Relaxed structures: Zr2N2Se

In Zr2N2Se, every Zr atom was replaced by Ti or Hf. Each began in the structure of Zr2N2Se, and the atoms and the lattice relaxed within its symmetry.

Zr2N2Se (P-3m1), relaxed in r2SCAN:
{"group": "P-3m1", "cell": {"a": 3.649, "c": 6.657}, "sites": [["N", "2d", "1/3", "2/3", 0.6307], ["Se", "1a", 0, 0, 0], ["Zr", "2d", "1/3", "2/3", 0.3045]]}

Zr2N2Se (P-3m1), relaxed in PBEsol:
{"group": "P-3m1", "cell": {"a": 3.622, "c": 6.597}, "sites": [["N", "2d", "1/3", "2/3", 0.6318], ["Se", "1a", 0, 0, 0], ["Zr", "2d", "1/3", "2/3", 0.3038]]}

Ti2N2Se (P-3m1), held on the lattice of Zr2N2Se, relaxed in r2SCAN:
{"group": "P-3m1", "cell": {"a": 3.649, "c": 6.657}, "sites": [["N", "2d", "1/3", "2/3", 0.6236], ["Se", "1a", 0, 0, 0], ["Ti", "2d", "1/3", "2/3", 0.3293]]}

Ti2N2Se (P-3m1), held on the lattice of Zr2N2Se, relaxed in PBEsol:
{"group": "P-3m1", "cell": {"a": 3.622, "c": 6.597}, "sites": [["N", "2d", "1/3", "2/3", 0.6265], ["Se", "1a", 0, 0, 0], ["Ti", "2d", "1/3", "2/3", 0.3297]]}
